Relaxed structures: Pd5Au4Ag2

Films of Pd5Au4Ag2 with (010) faces were cut to different thicknesses. Each has the bulk's composition, and bare surfaces. Indices refer to the conventional cell of the ordered crystal (P-1). The in-plane lattice was held at the bulk's, and all atoms relaxed.

The (010) surface of Pd5Au4Ag2 (P-1), 4.8 Å film, relaxed in r2SCAN:
11
Lattice="4.917 0.0006 0 -0.8096 7.4425 0 0 0 17.3595" pbc="T T F"
Pd 0.782 0.82 6.667
Au 3.248 2.023 7.061
Pd 0.764 3.351 7.481
Ag 3.25 4.763 7.569
Au 0.819 6.066 8.028
Pd 3.273 7.376 8.68
Au 1.62 1.243 9.331
Ag 4.105 2.546 9.791
Pd 1.674 3.957 9.878
Au 4.108 5.286 10.299
Pd 1.656 6.489 10.692

The (010) surface of Pd5Au4Ag2 (P-1), 4.8 Å film, relaxed in PBEsol:
11
Lattice="4.871 0 0 -0.8029 7.3772 0 0 0 17.3595" pbc="T T F"
Pd 0.753 0.816 6.688
Au 3.198 2.01 7.082
Pd 0.748 3.32 7.492
Ag 3.215 4.722 7.591
Au 0.804 6.016 8.037
Pd 3.241 7.311 8.68
Au 1.61 1.228 9.323
Ag 4.071 2.523 9.769
Pd 1.666 3.925 9.868
Au 4.088 5.234 10.278
Pd 1.662 6.428 10.671

The (010) surface of Pd5Au4Ag2 (P-1), 9.6 Å film, relaxed in r2SCAN:
22
Lattice="4.917 0.0006 0 -0.8096 7.4425 0 0 0 22.1802" pbc="T T F"
Pd 0.811 0.771 6.629
Au 3.292 1.995 6.922
Pd 0.831 3.358 7.401
Ag 3.278 4.72 7.642
Au 0.827 6.032 8.102
Pd 3.249 7.341 8.652
Au 1.614 1.274 9.161
Ag 4.089 2.641 9.568
Pd 1.639 4.019 9.972
Au 4.1 5.342 10.4
Pd 1.645 6.667 10.842
Pd -0.041 0.575 11.339
Au 2.42 1.9 11.78
Pd -0.035 3.223 12.208
Ag 2.431 4.601 12.612
Au -0.01 5.968 13.019
Pd 2.462 7.343 13.528
Au 0.777 1.21 14.078
Ag 3.243 2.522 14.538
Pd 0.773 3.884 14.779
Au 3.229 5.247 15.258
Pd 0.792 6.47 15.551

The (010) surface of Pd5Au4Ag2 (P-1), 9.6 Å film, relaxed in PBEsol:
22
Lattice="4.871 0 0 -0.8029 7.3772 0 0 0 22.1802" pbc="T T F"
Pd 0.788 0.769 6.671
Au 3.245 1.984 6.969
Pd 0.813 3.328 7.439
Ag 3.239 4.679 7.694
Au 0.811 5.983 8.139
Pd 3.216 7.285 8.678
Au 1.598 1.264 9.182
Ag 4.047 2.617 9.586
Pd 1.616 3.982 9.986
Au 4.06 5.294 10.404
Pd 1.63 6.609 10.846
Pd -0.042 0.569 11.335
Au 2.399 1.884 11.776
Pd -0.028 3.196 12.194
Ag 2.412 4.56 12.594
Au -0.01 5.914 12.998
Pd 2.44 7.27 13.503
Au 0.777 1.195 14.041
Ag 3.219 2.498 14.486
Pd 0.775 3.85 14.741
Au 3.214 5.193 15.211
Pd 0.8 6.409 15.509

The (010) surface of Pd5Au4Ag2 (P-1), 14.5 Å film, relaxed in r2SCAN:
33
Lattice="4.917 0.0006 0 -0.8096 7.4425 0 0 0 27.0009" pbc="T T F"
Pd 0.792 0.779 6.61
Au 3.275 2.008 6.899
Pd 0.82 3.37 7.369
Ag 3.27 4.732 7.613
Au 0.819 6.042 8.081
Pd 3.235 7.35 8.634
Au 1.605 1.276 9.134
Ag 4.093 2.652 9.537
Pd 1.642 4.03 9.937
Au 4.1 5.352 10.378
Pd 1.638 6.67 10.842
Pd -0.033 0.566 11.32
Au 2.44 1.914 11.727
Pd -0.01 3.264 12.166
Ag 2.439 4.612 12.594
Au 0 5.952 13.055
Pd 2.438 7.309 13.5
Au 0.769 1.222 13.946
Ag 3.247 2.563 14.407
Pd 0.78 3.91 14.835
Au 3.246 5.261 15.273
Pd 0.802 6.609 15.681
Pd 4.048 0.505 16.159
Au 1.586 1.822 16.623
Pd 4.045 3.145 17.064
Ag 1.593 4.523 17.463
Au 4.082 5.899 17.866
Pd 1.642 7.268 18.367
Au -0.05 1.132 18.92
Ag 2.417 2.443 19.388
Pd -0.051 3.805 19.631
Au 2.411 5.167 20.102
Pd -0.023 6.395 20.391

The (010) surface of Pd5Au4Ag2 (P-1), 14.5 Å film, relaxed in PBEsol:
33
Lattice="4.871 0 0 -0.8029 7.3772 0 0 0 27.0009" pbc="T T F"
Pd 0.787 0.769 6.677
Au 3.247 1.988 6.972
Pd 0.82 3.331 7.43
Ag 3.247 4.685 7.685
Au 0.816 5.984 8.141
Pd 3.214 7.283 8.685
Au 1.599 1.26 9.181
Ag 4.06 2.624 9.578
Pd 1.628 3.988 9.977
Au 4.067 5.298 10.411
Pd 1.629 6.608 10.87
Pd -0.032 0.557 11.338
Au 2.42 1.897 11.749
Pd -0.007 3.233 12.182
Ag 2.418 4.57 12.605
Au -0.001 5.901 13.059
Pd 2.415 7.244 13.5
Au 0.762 1.21 13.942
Ag 3.214 2.541 14.396
Pd 0.768 3.878 14.819
Au 3.213 5.215 15.252
Pd 0.793 6.554 15.663
Pd 4.003 0.503 16.131
Au 1.565 1.813 16.59
Pd 4.004 3.123 17.024
Ag 1.572 4.488 17.423
Au 4.033 5.851 17.82
Pd 1.615 7.205 18.316
Au -0.055 1.127 18.86
Ag 2.385 2.427 19.316
Pd -0.059 3.78 19.571
Au 2.386 5.124 20.029
Pd -0.026 6.342 20.324
